Relaxed structures: Ga4NPAs2

In Ga4NPAs2, one As atom in 8 was replaced by Si, Sb or Te. All runs used one cell of 32 atoms, in which the atoms and the lattice relaxed.

Ga4NPAs2 (Amm2), relaxed in r2SCAN+rVV10:
{"group": "Amm2", "cell": {"a": 3.762, "b": 7.527, "c": 10.618}, "sites": [["As", "4d", 0, 0.2489, 0.6258], ["Ga", "2a", 0, 0, 0.4759], ["Ga", "2a", 0, 0, 0.9956], ["Ga", "4e", 0.5, 0.2229, 0.2656], ["N", "2b", 0.5, 0, 0.3731], ["P", "2b", 0.5, 0, 0.8725]]}

Ga4NPAs2 (Amm2), relaxed in HSE06:
{"group": "Amm2", "cell": {"a": 3.773, "b": 7.561, "c": 10.694}, "sites": [["As", "4d", 0, 0.249, 0.6257], ["Ga", "2a", 0, 0, 0.4757], ["Ga", "2a", 0, 0, 0.9957], ["Ga", "4e", 0.5, 0.2223, 0.266], ["N", "2b", 0.5, 0, 0.3729], ["P", "2b", 0.5, 0, 0.8722]]}

Si substituting for As in Ga4NPAs2 (Amm2), 1 in 8, relaxed in r2SCAN:
32
Lattice="0 -7.5107 0.0102 7.521 -3.7627 5.3693 -7.521 3.748 5.3591" pbc="T T T"
As 0 -5.623 1.366
As 0 -1.878 1.353
Ga -1.892 -1.676 2.838
Ga 1.892 -1.676 2.838
Ga -1.894 -5.85 2.855
Ga 1.894 -5.85 2.855
N 1.902 -7.514 3.997
N 5.627 -7.522 4.03
P -1.888 -3.761 3.991
P 1.888 -3.761 3.991
N -5.627 -0.011 4.019
N -1.902 -0.003 3.987
Ga 3.765 -7.515 5.107
Ga 0 -0.081 5.116
Ga -3.765 -0.004 5.096
Ga -3.756 -3.75 5.333
Ga 0 -3.737 5.296
Ga 3.756 -3.75 5.333
As 3.742 -9.37 6.731
As -3.75 -5.646 6.714
As 0 -5.634 6.73
As 3.75 -5.646 6.714
As -3.742 -1.859 6.721
Si 0 -1.904 6.738
Ga -1.882 -5.439 8.231
Ga 1.882 -5.439 8.231
Ga -1.833 -2.108 8.215
Ga 1.833 -2.108 8.215
P 1.888 -7.521 9.376
P -1.888 -0.011 9.365
Ga 0 -3.768 10.483
Ga 0 -7.52 10.687

Si substituting for As in Ga4NPAs2 (Amm2), 1 in 8, relaxed in PBEsol:
32
Lattice="0 -7.5005 0.0157 7.4863 -3.7615 5.371 -7.4863 3.739 5.3553" pbc="T T T"
As 0 -5.607 1.368
As 0 -1.886 1.353
Ga -1.882 -1.672 2.843
Ga 1.882 -1.672 2.843
Ga -1.886 -5.847 2.866
Ga 1.886 -5.847 2.866
N 1.888 -7.505 4.007
N 5.603 -7.515 4.04
P -1.88 -3.756 3.988
P 1.88 -3.756 3.988
N -5.603 -0.015 4.024
N -1.888 -0.005 3.992
Ga 3.743 -7.507 5.095
Ga 0 -0.082 5.087
Ga -3.743 -0.007 5.079
Ga -3.738 -3.75 5.342
Ga 3.738 -3.75 5.342
Ga 0 -3.738 5.307
As 3.718 -9.352 6.738
As 3.732 -5.651 6.718
As 0 -5.645 6.73
As -3.718 -1.851 6.722
Si 0 -1.888 6.732
As -3.732 1.849 6.702
Ga -1.871 -5.434 8.238
Ga 1.871 -5.434 8.238
Ga -1.821 -2.119 8.229
Ga 1.821 -2.119 8.229
P 1.879 -7.518 9.373
P -1.879 -0.018 9.357
Ga 0 -3.771 10.465
Ga 0 -7.519 10.696

Si substituting for As in Ga4NPAs2 (Amm2), 1 in 8, relaxed in r2SCAN+rVV10:
32
Lattice="0 -7.4881 0.0109 7.4939 -3.7518 5.3509 -7.4939 3.7362 5.34" pbc="T T T"
As 0 -1.876 1.347
As 0 -5.604 1.36
Ga -1.886 -5.832 2.846
Ga 1.886 -5.832 2.846
Ga -1.885 -1.67 2.829
Ga 1.885 -1.67 2.829
N 1.893 -7.491 3.988
N 5.607 -7.5 4.02
P -1.881 -3.748 3.976
P 1.881 -3.748 3.976
N -5.607 -0.012 4.009
N -1.893 -0.003 3.977
Ga 3.75 -7.492 5.087
Ga 0 -0.081 5.091
Ga -3.75 -0.004 5.076
Ga -3.742 -3.738 5.317
Ga 0 -3.729 5.281
Ga 3.742 -3.738 5.317
As 3.729 -9.338 6.709
As 0 -5.624 6.707
As 3.736 -5.631 6.691
As -3.729 -1.85 6.698
Si 0 -1.895 6.714
As -3.736 1.857 6.681
Ga -1.875 -5.423 8.205
Ga 1.875 -5.423 8.205
Ga -1.827 -2.105 8.187
Ga 1.827 -2.105 8.187
P 1.882 -7.5 9.341
P -1.882 -0.012 9.33
Ga 0 -3.758 10.442
Ga 0 -7.499 10.651

Si substituting for As in Ga4NPAs2 (Amm2), 1 in 8, relaxed in HSE06:
32
Lattice="0 -7.4974 0.0043 7.5416 -3.7518 5.3885 -7.5416 3.7457 5.3843" pbc="T T T"
As 0 -5.612 1.367
As 0 -1.877 1.355
Ga -1.899 -1.667 2.842
Ga 1.899 -1.667 2.842
Ga -1.896 -5.844 2.856
Ga 1.896 -5.844 2.856
N 1.897 -7.502 4.007
N 5.634 -7.506 4.048
P -1.901 -3.751 3.996
P 1.901 -3.751 3.996
N -5.634 -0.008 4.043
N -1.897 -0.005 4.003
Ga 3.775 -7.5 5.123
Ga 0 -0.083 5.107
Ga -3.775 -0.003 5.119
Ga 0 -3.717 5.281
Ga -3.766 -3.736 5.352
Ga 3.766 -3.736 5.352
As -3.756 -5.632 6.738
As 3.756 -5.632 6.738
As 3.755 -9.349 6.757
As 0 -5.601 6.765
As -3.755 -1.851 6.753
Si 0 -1.901 6.798
Ga -1.894 -5.414 8.271
Ga 1.894 -5.414 8.271
Ga -1.854 -2.103 8.256
Ga 1.854 -2.103 8.256
P 1.894 -7.5 9.41
P -1.894 -0.002 9.406
Ga 0 -3.754 10.523
Ga 0 -7.496 10.724

Sb substituting for As in Ga4NPAs2 (Amm2), 1 in 8, relaxed in r2SCAN:
32
Lattice="0 -7.5608 0.0099 7.6016 -3.7874 5.3799 -7.6016 3.7734 5.37" pbc="T T T"
As 0 -5.67 1.359
As 0 -1.891 1.356
Ga -1.912 -5.876 2.818
Ga 1.912 -5.876 2.818
Ga -1.901 -1.683 2.839
Ga 1.901 -1.683 2.839
N 1.896 -7.543 3.979
P -5.679 -3.773 4.049
P -1.918 -3.794 3.978
P 1.918 -3.794 3.978
P 5.679 -3.773 4.049
N -5.65 -0.026 4.046
N -1.896 0.018 3.969
N 5.65 -7.587 4.055
Ga 0 -7.5 5.015
Ga 3.786 -7.57 5.132
Ga -3.786 -0.009 5.122
Ga 0 -3.885 5.233
Ga -3.775 -3.781 5.35
Ga 3.775 -3.781 5.35
As 3.79 -9.446 6.746
As 3.795 -5.683 6.738
As -3.79 -1.885 6.736
Sb 0 -1.882 6.745
As -3.795 1.878 6.728
As 0 -5.688 6.759
Ga -1.918 -5.479 8.247
Ga 1.918 -5.479 8.247
Ga -1.989 -2.118 8.33
Ga 1.989 -2.118 8.33
Ga 0 -3.801 10.521
Ga 0 -0.016 10.697

Sb substituting for As in Ga4NPAs2 (Amm2), 1 in 8, relaxed in PBEsol:
32
Lattice="0 -7.5435 0.0144 7.5773 -3.7819 5.3772 -7.5773 3.7616 5.3628" pbc="T T T"
As 0 -5.648 1.363
As 0 -1.898 1.356
Ga -1.909 -5.867 2.822
Ga 1.909 -5.867 2.822
Ga -1.895 -1.678 2.84
Ga 1.895 -1.678 2.84
N 1.895 -7.527 3.983
P -5.662 -3.766 4.047
P -1.914 -3.785 3.972
P 1.914 -3.785 3.972
P 5.662 -3.766 4.047
N -5.638 -0.032 4.049
N -1.895 0.017 3.969
N 5.638 -7.575 4.063
Ga 0 -7.483 4.993
Ga 3.765 -7.554 5.114
Ga -3.765 -0.011 5.1
Ga 0 -3.883 5.232
Ga -3.761 -3.776 5.353
Ga 3.761 -3.776 5.353
As 3.771 -9.416 6.745
As 3.782 -5.683 6.735
As -3.771 -1.873 6.731
Sb 0 -1.869 6.74
As -3.782 1.861 6.721
As 0 -5.691 6.759
Ga -1.913 -5.469 8.248
Ga 1.913 -5.469 8.248
Ga -1.982 -2.124 8.335
Ga 1.982 -2.124 8.335
Ga 0 -3.8 10.492
Ga 0 -0.024 10.694

Sb substituting for As in Ga4NPAs2 (Amm2), 1 in 8, relaxed in r2SCAN+rVV10:
32
Lattice="0 -7.5353 0.0117 7.5737 -3.7759 5.3637 -7.5737 3.7594 5.3521" pbc="T T T"
As 0 -5.646 1.356
As 0 -1.89 1.352
Ga -1.906 -5.857 2.81
Ga 1.906 -5.857 2.81
Ga -1.895 -1.678 2.83
Ga 1.895 -1.678 2.83
N 5.633 -7.564 4.049
N 1.892 -7.517 3.971
P -5.659 -3.761 4.037
P -1.912 -3.781 3.965
P 1.912 -3.781 3.965
P 5.659 -3.761 4.037
N -5.633 -0.029 4.037
N -1.892 0.018 3.959
Ga 0 -7.475 4.994
Ga 3.767 -7.545 5.112
Ga -3.767 -0.01 5.101
Ga 0 -3.875 5.217
Ga -3.761 -3.77 5.336
Ga 3.761 -3.77 5.336
As 3.774 -9.411 6.726
As 0 -5.674 6.74
As 3.78 -5.669 6.717
As -3.774 -1.875 6.715
Sb 0 -1.872 6.724
As -3.78 1.866 6.706
Ga -1.911 -5.463 8.224
Ga 1.911 -5.463 8.224
Ga -1.982 -2.115 8.308
Ga 1.982 -2.115 8.308
Ga 0 -3.791 10.48
Ga 0 -0.019 10.666

Sb substituting for As in Ga4NPAs2 (Amm2), 1 in 8, relaxed in HSE06:
32
Lattice="0 -7.5693 0.0144 7.616 -3.7948 5.3889 -7.616 3.7745 5.3745" pbc="T T T"
As 0 -5.675 1.366
As 0 -1.894 1.359
Ga -1.914 -5.894 2.828
Ga 1.914 -5.894 2.828
Ga -1.904 -1.679 2.845
Ga 1.904 -1.679 2.845
N 1.898 -7.554 3.993
P -1.923 -3.797 3.982
P 1.923 -3.797 3.982
N -1.898 0.015 3.979
N 5.662 -7.598 4.068
P -5.691 -3.778 4.052
P 5.691 -3.778 4.052
N -5.662 -0.029 4.054
Ga 0 -7.514 5.02
Ga 3.794 -7.582 5.14
Ga -3.794 -0.012 5.126
Ga 0 -3.895 5.235
Ga -3.783 -3.79 5.355
Ga 3.783 -3.79 5.355
As -3.799 -1.89 6.748
As -3.802 1.876 6.736
As 3.799 -9.459 6.763
As 0 -5.697 6.773
As 3.802 -5.694 6.75
Sb 0 -1.886 6.759
Ga -1.923 -5.483 8.263
Ga 1.923 -5.483 8.263
Ga -1.993 -2.135 8.342
Ga 1.993 -2.135 8.342
Ga 0 -3.811 10.532
Ga 0 -0.023 10.707

Te substituting for As in Ga4NPAs2 (Amm2), 1 in 8, relaxed in r2SCAN:
32
Lattice="0 -7.5711 0.0214 7.6164 -3.8007 5.3868 -7.6164 3.7703 5.3654" pbc="T T T"
As 0 -5.665 1.367
As 0 -1.924 1.361
Ga -1.912 -5.871 2.829
Ga 1.912 -5.871 2.829
Ga -1.9 -1.691 2.838
Ga 1.9 -1.691 2.838
N 1.892 -7.557 3.984
P -1.923 -3.789 4.004
P 1.923 -3.789 4.004
N -5.68 -0.041 4.034
N -1.892 0.014 3.962
N 5.68 -7.612 4.056
P -5.704 -3.79 4.065
P 5.704 -3.79 4.065
Ga 0 -7.427 4.931
Ga 3.769 -7.59 5.119
Ga -3.769 -0.019 5.097
Ga 0 -3.916 5.254
Ga -3.79 -3.81 5.371
Ga 3.79 -3.81 5.371
As -3.793 -1.894 6.738
As -3.805 1.85 6.732
As 3.793 -9.465 6.76
As 0 -5.722 6.767
As 3.805 -5.721 6.753
Te 0 -1.846 6.751
Ga -1.923 -5.509 8.251
Ga 1.923 -5.509 8.251
Ga -2.05 -2.144 8.384
Ga 2.05 -2.144 8.384
Ga 0 -3.832 10.492
Ga 0 -0.044 10.734

Te substituting for As in Ga4NPAs2 (Amm2), 1 in 8, relaxed in PBEsol:
32
Lattice="0 -7.5578 0.0231 7.5949 -3.7952 5.376 -7.5949 3.7626 5.353" pbc="T T T"
As 0 -5.651 1.368
As 0 -1.93 1.36
Ga -1.91 -5.862 2.827
Ga 1.91 -5.862 2.827
Ga -1.895 -1.685 2.836
Ga 1.895 -1.685 2.836
N 1.894 -7.544 3.981
P -1.919 -3.781 3.991
P 1.919 -3.781 3.991
N -5.67 -0.045 4.033
N -1.894 0.014 3.958
N 5.67 -7.603 4.056
P -5.69 -3.784 4.054
P 5.69 -3.784 4.054
Ga 0 -7.41 4.915
Ga 3.755 -7.578 5.099
Ga -3.755 -0.02 5.076
Ga 0 -3.908 5.246
Ga -3.78 -3.807 5.36
Ga 3.78 -3.807 5.36
As 3.778 -9.445 6.745
As 3.795 -5.72 6.739
As -3.778 -1.887 6.722
Te 0 -1.833 6.737
As -3.795 1.838 6.716
As 0 -5.719 6.755
Ga -1.918 -5.5 8.238
Ga 1.918 -5.5 8.238
Ga -2.04 -2.145 8.37
Ga 2.04 -2.145 8.37
Ga 0 -3.832 10.459
Ga 0 -0.049 10.714

Te substituting for As in Ga4NPAs2 (Amm2), 1 in 8, relaxed in r2SCAN+rVV10:
32
Lattice="0 -7.5487 0.0217 7.5878 -3.7897 5.3668 -7.5878 3.759 5.3451" pbc="T T T"
As 0 -5.645 1.362
As 0 -1.922 1.356
Ga -1.906 -5.853 2.819
Ga 1.906 -5.853 2.819
Ga -1.893 -1.686 2.829
Ga 1.893 -1.686 2.829
N -1.889 0.014 3.95
N 5.661 -7.591 4.045
N 1.889 -7.535 3.971
P -5.683 -3.779 4.049
P -1.917 -3.777 3.987
P 1.917 -3.777 3.987
P 5.683 -3.778 4.049
N -5.661 -0.042 4.023
Ga 0 -7.405 4.91
Ga 3.753 -7.568 5.096
Ga -3.753 -0.019 5.074
Ga 0 -3.905 5.236
Ga -3.776 -3.799 5.353
Ga 3.776 -3.799 5.353
As 3.777 -9.434 6.733
As 0 -5.708 6.742
As 3.79 -5.708 6.727
As -3.777 -1.885 6.712
Te 0 -1.837 6.725
As -3.79 1.84 6.705
Ga -1.916 -5.493 8.222
Ga 1.916 -5.493 8.222
Ga -2.041 -2.138 8.355
Ga 2.041 -2.138 8.355
Ga 0 -3.822 10.447
Ga 0 -0.045 10.696
